Relaxed structures: CoNiGe2

In CoNiGe2, every Ge atom was replaced by Al, Si or Sn. Each began in the structure of CoNiGe2, and the atoms and the lattice relaxed within its symmetry.

CoNiSi2 (Pmn21), held on the lattice of CoNiGe2, relaxed in PBEsol (VASP):
{"group": "Pmn2_1", "cell": {"a": 3.336, "b": 5.274, "c": 5.861}, "sites": [["Co", "2a", 0, 0.2531, 0.6979], ["Ni", "2a", 0, 0.7551, 0.8041], ["Si", "2a", 0, 0.4403, 0.0757], ["Si", "2a", 0, 0.9336, 0.4223]]}
